Crystal record: NbTiCSi (P4/mmm)

NbTiCSi was modelled from HfTaCSi (P4/mmm; itself made from TaC by substitution) by replacing Hf by Nb, then replacing Ta by Ti.

Structure relaxed by PBE in the program VASP. Relaxed separately: the machine-learned potential MACE-MPA-0.

Computing times, on virtual CPUs of a shared server
Method | k-points | One run
PBE (VASP) | 11×11×8 | 64 s on 1 CPU
MACE-MPA-0 | n/a | under 1 s on 1 CPU
One run is the wall time to compute the 4-atom cell from scratch, at fixed geometry with those k-points, plus any analysis of its bands, orbitals and charges, which differs between methods.

A machine-learned potential finds that this structure, once disturbed, distorts and gains at least 26 meV per atom. The density of states is a broadened average over interpolated bands, and can be 20% or more from the value at the Fermi level itself. The formation energy's elemental references include diamond-cubic C. The Fermi velocity is from interpolated bands, which at times puts it 10 to 20% too low.

Tetragonal, P4/mmm (No. 123), with a = 3.346 Å, c = 4.890 Å
C 1b (0, 0, 1/2)
Si 1c (1/2, 1/2, 0)
Nb 1d (1/2, 1/2, 1/2)
Ti 1a (0, 0, 0)

At 0 K, MACE-MPA-0 finds it unstable, with imaginary vibration in a supercell of 32 atoms (down to 141i cm⁻¹).

Property | PBE | MACE-MPA-0
Formation energy (eV/atom) | −0.173 | −0.153
Volume per atom (Å³) | 13.69 | 13.48
Bulk modulus (GPa) | n/a | 190
Density of states at E_F (states/eV per atom) | 0.45 | n/a
Mean Fermi velocity (10⁵ m/s) | 4.8 | n/a

It has no band gap in PBE, and the states at the Fermi level are mainly Nb d and Ti d.